Relaxed structures: Hf2SSeTe2

Sheets with different numbers of (100) layers were taken from layered Hf2SSeTe2, stacked as in the bulk. Indices refer to the conventional cell of the ordered crystal (Pm). On the hexagonal axes of the simpler crystal in which S and Se aren't told apart, (100) is of the type {0001}. Each sheet stands free in vacuum, and its atoms and in-plane lattice relaxed.

A sheet of Hf2SSeTe2 (Pm), 1 layer, relaxed in PBE+D3(BJ) (VASP):
6
Lattice="3.7855 0 0 0 6.5452 0 0 0 16.4116" pbc="T T F"
Te 1.893 3.282 6.511
Te 0 6.538 6.528
Hf 1.893 1.112 8.415
Hf 0 4.34 8.416
S 0 2.177 9.713
Se 1.893 5.459 9.917

A sheet of Hf2SSeTe2 (Pm), 2 layers, relaxed in PBE+D3(BJ) (VASP):
12
Lattice="3.7765 0 0 0 6.5295 0 0 0 22.723" pbc="T T F"
Te 1.888 3.271 6.483
Te 0 6.526 6.509
Hf 1.888 1.114 8.396
Hf 0 4.328 8.388
S 0 2.175 9.708
Se 1.888 5.443 9.888
Te 1.888 3.25 12.839
Te 0 6.519 12.866
Hf 0 4.318 14.733
Hf 1.888 1.095 14.757
S 0 2.164 16.054
Se 1.888 5.426 16.25
